Relaxed structures: ZrSn3S7Se

Shear strain was applied to ZrSn3S7Se between [11-20] and [1-100]. The strain is the decrease of the right angle between them, in hundredths of a radian. Only the atoms relaxed in the strained cells.

ZrSn3S7Se (P3m1), relaxed in HSE06+D3(BJ) (our DFT code):
{"group": "P3m1", "cell": {"a": 3.643, "c": 22.97}, "sites": [["S", "1a", 0, 0, 0.1868], ["S", "1a", 0, 0, 0.4331], ["S", "1a", 0, 0, 0.9398], ["S", "1c", "2/3", "1/3", 0.0655], ["S", "1c", "2/3", "1/3", 0.3119], ["S", "1c", "2/3", "1/3", 0.5588], ["S", "1c", "2/3", "1/3", 0.8176], ["Se", "1a", 0, 0, 0.6845], ["Sn", "1b", "1/3", "2/3", 0.0026], ["Sn", "1b", "1/3", "2/3", 0.4958], ["Sn", "1b", "1/3", "2/3", 0.7544], ["Zr", "1b", "1/3", "2/3", 0.2493]]}

ZrSn3S7Se (P3m1), relaxed in LDA (SIESTA):
{"group": "P3m1", "cell": {"a": 3.659, "c": 22.506}, "sites": [["S", "1a", 0, 0, 0.1856], ["S", "1a", 0, 0, 0.4308], ["S", "1a", 0, 0, 0.9357], ["S", "1c", "2/3", "1/3", 0.067], ["S", "1c", "2/3", "1/3", 0.3122], ["S", "1c", "2/3", "1/3", 0.5622], ["S", "1c", "2/3", "1/3", 0.8216], ["Se", "1a", 0, 0, 0.6828], ["Sn", "1b", "1/3", "2/3", 0.0014], ["Sn", "1b", "1/3", "2/3", 0.4964], ["Sn", "1b", "1/3", "2/3", 0.7556], ["Zr", "1b", "1/3", "2/3", 0.2489]]}

ZrSn3S7Se (P3m1), +1.12% shear strain between [11-20] and [1-100], relaxed in r2SCAN+D3(BJ) (our DFT code):
12
Lattice="1.8596 3.2003 0 1.8239 -3.1797 0 0 0 -23.8152" pbc="T T T"
S 1.844 1.074 -22.429
S 1.836 -1.053 -19.43
Sn 1.824 -3.179 -17.969
Se 1.844 1.074 -16.357
S 1.84 -1.054 -13.257
Sn 0.004 -0.001 -11.801
S 1.852 1.073 -10.349
S 1.841 -1.053 -7.371
Zr 0.001 0 -5.934
S 1.843 1.074 -4.5
S 1.832 -1.053 -1.52
Sn 3.68 0.021 -0.066

ZrSn3S7Se (P3m1), +1.12% shear strain between [11-20] and [1-100], relaxed in rVV10 (our DFT code):
12
Lattice="1.8951 3.2613 0 1.8586 -3.2403 0 0 0 -23.493" pbc="T T T"
S 1.88 1.095 -22.055
S 1.871 -1.073 -19.231
Sn 0 0 -17.736
Se 1.879 1.094 -16.081
S 1.874 -1.074 -13.144
Sn 0.004 -0.001 -11.654
S 1.887 1.093 -10.17
S 1.876 -1.073 -7.29
Zr 0.001 0 -5.853
S 1.879 1.094 -4.419
S 1.867 -1.073 -1.532
Sn 3.751 0.021 -0.046

ZrSn3S7Se (P3m1), +1.12% shear strain between [11-20] and [1-100], relaxed in HSE06+D3(BJ) (our DFT code):
12
Lattice="1.8393 3.1654 0 1.804 -3.145 0 0 0 -22.9693" pbc="T T T"
S 1.826 1.062 -21.589
S 1.818 -1.042 -18.778
Sn 0.001 0 -17.328
Se 1.825 1.062 -15.723
S 1.817 -1.041 -12.836
Sn 0.001 0 -11.389
S 1.828 1.062 -9.948
S 1.821 -1.042 -7.16
Zr 0 0 -5.723
S 1.822 1.062 -4.289
S 1.815 -1.041 -1.506
Sn 3.643 0.021 -0.062

ZrSn3S7Se (P3m1), +1.12% shear strain between [11-20] and [1-100], relaxed in LDA (SIESTA):
12
Lattice="1.8474 3.1793 0 1.8119 -3.1588 0 0 0 -22.5065" pbc="T T T"
S 1.837 1.066 -21.058
S 1.827 -1.046 -18.49
Sn 0 0 -17.004
Se 1.83 1.067 -15.367
S 1.823 -1.047 -12.654
Sn 3.656 0.02 -11.172
S 1.83 1.066 -9.697
S 1.829 -1.045 -7.028
Zr 1.812 -3.158 -5.602
S 1.83 1.067 -4.178
S 1.829 -1.046 -1.506
Sn 0.004 0 -0.029

ZrSn3S7Se (P3m1), +2.25% shear strain between [11-20] and [1-100], relaxed in r2SCAN+D3(BJ) (our DFT code):
12
Lattice="1.8776 3.2107 0 1.8059 -3.1693 0 0 0 -23.8152" pbc="T T T"
S 1.849 1.085 -22.429
S 1.833 -1.042 -19.43
Sn 0.001 0.001 -17.969
Se 1.848 1.085 -16.357
S 1.835 -1.044 -13.257
Sn 0.006 -0.002 -11.801
S 1.859 1.083 -10.349
S 1.84 -1.043 -7.371
Zr 0 0 -5.934
S 1.843 1.084 -4.5
S 1.825 -1.042 -1.52
Sn 3.679 0.042 -0.066

ZrSn3S7Se (P3m1), +2.25% shear strain between [11-20] and [1-100], relaxed in rVV10 (our DFT code):
12
Lattice="1.9134 3.2719 0 1.8403 -3.2297 0 0 0 -23.493" pbc="T T T"
S 1.885 1.106 -22.055
S 1.866 -1.062 -19.231
Sn 0.001 0.001 -17.736
Se 1.883 1.106 -16.081
S 1.869 -1.064 -13.144
Sn 0.006 -0.001 -11.654
S 1.895 1.104 -10.17
S 1.875 -1.063 -7.29
Zr 0.001 0 -5.853
S 1.88 1.105 -4.418
S 1.859 -1.062 -1.533
Sn 3.749 0.043 -0.047

ZrSn3S7Se (P3m1), +2.25% shear strain between [11-20] and [1-100], relaxed in HSE06+D3(BJ) (our DFT code):
12
Lattice="1.8572 3.1757 0 1.7862 -3.1347 0 0 0 -22.9693" pbc="T T T"
S 1.83 1.072 -21.589
S 1.813 -1.032 -18.778
Sn 0.001 0 -17.328
Se 1.827 1.072 -15.723
S 1.814 -1.031 -12.836
Sn 0.003 0 -11.389
S 1.836 1.073 -9.948
S 1.82 -1.032 -7.159
Zr 0.001 0 -5.723
S 1.824 1.072 -4.288
S 1.808 -1.031 -1.506
Sn 3.641 0.041 -0.062

ZrSn3S7Se (P3m1), +2.25% shear strain between [11-20] and [1-100], relaxed in LDA (SIESTA):
12
Lattice="1.8653 3.1897 0 1.794 -3.1485 0 0 0 -22.5065" pbc="T T T"
S 1.844 1.075 -21.058
S 1.825 -1.036 -18.489
Sn 0.001 0 -17.003
Se 1.832 1.077 -15.366
S 1.817 -1.035 -12.654
Sn 3.654 0.042 -11.172
S 1.832 1.078 -9.696
S 1.828 -1.035 -7.029
Zr 1.794 -3.147 -5.603
S 1.83 1.078 -4.179
S 1.828 -1.038 -1.507
Sn 0.007 -0.002 -0.03

ZrSn3S7Se (P3m1), +3.38% shear strain between [11-20] and [1-100], relaxed in r2SCAN+D3(BJ) (our DFT code):
12
Lattice="1.8957 3.2211 0 1.7878 -3.1589 0 0 0 -23.8152" pbc="T T T"
S 1.854 1.097 -22.429
S 1.829 -1.031 -19.43
Sn 0.003 0.002 -17.969
Se 1.853 1.096 -16.357
S 1.83 -1.035 -13.257
Sn 0.006 -0.002 -11.801
S 1.866 1.093 -10.349
S 1.837 -1.034 -7.371
Zr 3.682 0.061 -5.934
S 1.843 1.094 -4.5
S 1.819 -1.031 -1.52
Sn 3.678 0.064 -0.066

ZrSn3S7Se (P3m1), +3.38% shear strain between [11-20] and [1-100], relaxed in rVV10 (our DFT code):
12
Lattice="1.9318 3.2825 0 1.8219 -3.2191 0 0 0 -23.493" pbc="T T T"
S 1.889 1.118 -22.056
S 1.861 -1.051 -19.23
Sn 0.002 0.002 -17.735
Se 1.886 1.117 -16.08
S 1.865 -1.055 -13.145
Sn 0.008 -0.003 -11.655
S 1.904 1.113 -10.172
S 1.873 -1.053 -7.289
Zr 0.001 0 -5.851
S 1.882 1.115 -4.417
S 1.85 -1.051 -1.534
Sn 3.747 0.065 -0.048

ZrSn3S7Se (P3m1), +3.38% shear strain between [11-20] and [1-100], relaxed in HSE06+D3(BJ) (our DFT code):
12
Lattice="1.875 3.186 0 1.7683 -3.1244 0 0 0 -22.9693" pbc="T T T"
S 1.832 1.083 -21.587
S 1.808 -1.022 -18.781
Sn 0 0 -17.331
Se 1.829 1.082 -15.726
S 1.812 -1.022 -12.832
Sn 0.007 0 -11.386
S 1.845 1.083 -9.944
S 1.82 -1.022 -7.163
Zr 0.004 0.002 -5.726
S 1.825 1.083 -4.292
S 1.799 -1.022 -1.504
Sn 3.637 0.062 -0.06

ZrSn3S7Se (P3m1), +3.38% shear strain between [11-20] and [1-100], relaxed in LDA (SIESTA):
12
Lattice="1.8832 3.2 0 1.7761 -3.1382 0 0 0 -22.5065" pbc="T T T"
S 1.845 1.087 -21.059
S 1.82 -1.027 -18.49
Sn 3.659 0.061 -17.004
Se 1.831 1.087 -15.367
S 1.815 -1.027 -12.653
Sn 3.656 0.061 -11.172
S 1.838 1.087 -9.696
S 1.831 -1.024 -7.028
Zr 0.003 0.003 -5.602
S 1.833 1.09 -4.178
S 1.822 -1.027 -1.508
Sn 0.004 -0.001 -0.031
